Relaxed structures: Ag4SiSe4

In Ag4SiSe4, one Ag atom in 16 (site 2 of 3) was replaced by Co or Pb. All runs used one cell of 36 atoms, in which the atoms and the lattice relaxed.

Ag4SiSe4 (Cm), relaxed in PBEsol:
{"group": "Cm", "cell": {"a": 8.943, "b": 8.786, "c": 6.56, "beta": 131.06}, "sites": [["Ag", "2a", 0.0046, 0, 0.0031], ["Ag", "2a", 0.2499, 0, 0.5748], ["Ag", "4b", 0.3021, 0.2189, 0.3018], ["Se", "2a", 0.0728, 0.5, 0.623], ["Se", "2a", 0.4291, 0.5, 0.5344], ["Se", "4b", 0.4147, 0.2045, 0.9998], ["Si", "2a", 0.0894, 0.5, 0.2864]]}

Co substituting for Ag (site 2 of 3) in Ag4SiSe4 (Cm), 1 in 16, spin-polarized, relaxed in PBEsol:
36
Lattice="-8.7864 0 -0.0324 -0.2563 0 -9.863 4.2651 -8.7956 -4.9153" pbc="T T T"
Ag -3.561 -7.237 -13.467
Ag 1.192 -6.424 -13.449
Se -3.216 -4.408 -12.271
Ag -0.577 -4.67 -12.115
Se -6.738 -4.402 -11.806
Se -5.386 -7.074 -9.954
Ag -4.483 -4.418 -9.96
Se -0.835 -2.661 -10.018
Se -1.048 -6.235 -9.924
Se -5.379 -1.803 -9.794
Ag -1.332 0 -9.199
Si -0.648 -4.418 -8.552
Ag -7.826 -1.558 -8.552
Ag -3.074 -2.372 -8.534
Si -5.068 0 -8.37
Ag 1.107 -6.843 -8.332
Ag -3.325 -6.364 -8.319
Se 1.306 -4.387 -7.323
Ag -4.842 -4.125 -7.2
Se -3.068 0 -7.091
Se -2.217 -4.394 -6.858
Se -6.793 0 -6.714
Co -0.388 0 -6.646
Se -5.1 -6.135 -5.102
Ag 0.038 -4.377 -5.012
Se -5.313 -2.56 -5.009
Se -0.865 -1.722 -5.006
Se -0.858 -6.992 -4.847
Ag -4.541 0 -4.81
Si -4.913 -4.377 -3.636
Si -0.517 0 -3.489
Ag -7.59 -2.432 -3.404
Ag -3.158 -1.952 -3.416
Se -7.447 0 -2.171
Ag -4.814 0 -2.028
Se -2.177 0 -1.856

Co substituting for Ag (site 2 of 3) in Ag4SiSe4 (Cm), 1 in 16, spin-polarized, relaxed in r2SCAN:
36
Lattice="-9.1335 0 -0.0251 -0.258 0 -9.8947 4.4378 -9.023 -4.9348" pbc="T T T"
Ag -3.682 -7.455 -13.585
Se -3.399 -4.523 -12.324
Ag -0.642 -4.659 -12.112
Se -6.998 -4.552 -11.895
Ag -4.744 -4.598 -9.996
Se -0.906 -2.742 -9.993
Se -5.527 -7.294 -9.897
Se -0.966 -6.351 -9.892
Se -5.583 -1.832 -9.858
Ag -1.302 0 -9.09
Ag -8.12 -1.568 -8.65
Si -0.66 -4.504 -8.558
Ag -3.334 -2.574 -8.574
Si -5.267 0 -8.509
Ag -3.389 -6.484 -8.361
Ag 1.1 -7.085 -8.271
Se 1.297 -4.5 -7.364
Se -3.318 0 -7.306
Ag -5.079 -4.364 -7.177
Se -2.302 -4.471 -6.935
Se -6.864 0 -6.803
Co -9.171 0 -6.566
Se -5.344 -6.281 -5.058
Ag -0.048 -4.425 -5.036
Se -5.404 -2.672 -4.957
Se -0.887 -7.191 -4.898
Se -0.831 -1.729 -4.937
Ag -4.647 0 -4.895
Ag 1.361 -6.449 -3.614
Si -5.098 -4.519 -3.623
Ag -7.826 -2.539 -3.427
Si -0.553 0 -3.436
Ag -3.337 -1.938 -3.336
Se -7.797 0 -2.222
Ag -5.073 0 -2.097
Se -2.249 0 -1.867

Pb substituting for Ag (site 2 of 3) in Ag4SiSe4 (Cm), 1 in 16, relaxed in PBEsol:
36
Lattice="-9.2414 0 -0.018 -0.2485 0 -9.8769 4.4965 -8.7252 -4.9295" pbc="T T T"
Ag -3.43 -6.661 -13.403
Ag 1.05 -6.295 -13.268
Se -3.453 -4.283 -12.18
Ag -0.617 -4.248 -11.965
Se -7.096 -4.397 -11.737
Se -0.987 -6.072 -9.909
Ag -4.788 -4.34 -9.862
Se -5.659 -1.796 -9.895
Se -5.7 -6.886 -9.814
Se -1.043 -2.502 -9.807
Ag -3.34 -6.214 -8.452
Ag -7.926 -2.064 -8.473
Si -5.513 0 -8.451
Ag 1.159 -6.936 -8.439
Si -0.709 -4.334 -8.414
Ag -3.446 -2.43 -8.339
Pb -0.769 0 -7.251
Se 1.292 -4.442 -7.233
Se -3.672 0 -7.105
Ag -5.113 -4.477 -7.035
Se -2.351 -4.329 -6.79
Se -7.101 0 -6.791
Se -5.483 -2.653 -4.979
Se -0.914 -6.93 -4.947
Se -5.539 -6.223 -4.878
Ag -0.043 -4.385 -4.915
Se -0.955 -1.839 -4.867
Ag -5.089 0 -4.784
Si -5.206 -4.391 -3.484
Ag -7.836 -2.511 -3.522
Ag -3.337 -1.789 -3.509
Si -0.582 0 -3.497
Se -7.716 0 -2.552
Ag -4.918 0 -1.998
Se -2.154 0 -1.831
Ag -8.778 0 -0.193
